Crystal record: Ga8Se7S (Pm)

This crystal was modelled from In8Se7S (Pm; itself made from InSe by substitution) by replacing In by Ga.

We optimised the atoms and lattice with plane-wave r2SCAN+D3(BJ) in VASP, keeping the symmetry. We then ran the hybrid HSE06@PBE (GPAW) on the result. For comparison we relaxed it with rev-vdW-DF2 (VASP).

Computing times, on virtual CPUs of a shared Intel Xeon server
Method | k-points | One run
r2SCAN+D3(BJ) (VASP) | 4×7×2 | not given
r2SCAN+D3(BJ) (GPAW) | 4×7×2 | 3.9 min on 8 CPUs
rev-vdW-DF2 (VASP) | 4×7×2 | not given
r2SCAN+D4 (VASP) | 4×7×2 | not given
HSE06@PBE (GPAW) | 2×4×1 | 2.3 min on 2 CPUs
One run is the wall time to compute the 16-atom cell from scratch, at fixed geometry with those k-points, plus any analysis of its bands, orbitals and charges, which differs between methods.

The formation energy's elemental references include the S8 molecule.

The crystal is monoclinic (Pm). Its primitive cell in extended XYZ format, in Å:
16
Lattice="6.4638 0 0.004 0 3.7321 0 -2.1449 0 15.9783" pbc="T T T"
S 1.08 1.866 11.604
Se 0.017 0 14.92
Se 2.153 0 3.71
Se 4.313 0 7.005
Se 4.314 0 11.746
Se 1.085 1.866 6.984
Se 3.243 1.866 14.931
Se 5.385 1.866 3.707
Ga 0.001 0 2.539
Ga 0.007 0 0.11
Ga 2.126 0 10.593
Ga 2.153 0 8.159
Ga -1.039 1.866 10.588
Ga -1.064 1.866 8.158
Ga 3.229 1.866 2.542
Ga 3.232 1.866 0.114

At 0 K, the machine-learned potential PET-OMAD-S+D3(BJ) finds no imaginary vibration in a supercell of 64 atoms.

Property | Method and value
Band gap (eV) | r2SCAN+D3(BJ) gives 1.46, HSE06@PBE gives 1.78, rev-vdW-DF2 gives 0.74
Formation energy (eV/atom) | r2SCAN+D3(BJ) gives −0.694, rev-vdW-DF2 gives −0.584
Volume per atom (Å³) | r2SCAN+D3(BJ) gives 24.09, rev-vdW-DF2 gives 24.51
Harmonic-mean electron mass (m_e) | r2SCAN+D3(BJ) gives 0.209

In r2SCAN+D3(BJ) the gap is direct; the valence edge is mainly Se p. Local-orbital LDA in the program CP2K disagrees on the harmonic-mean electron mass, giving 0.118 m_e.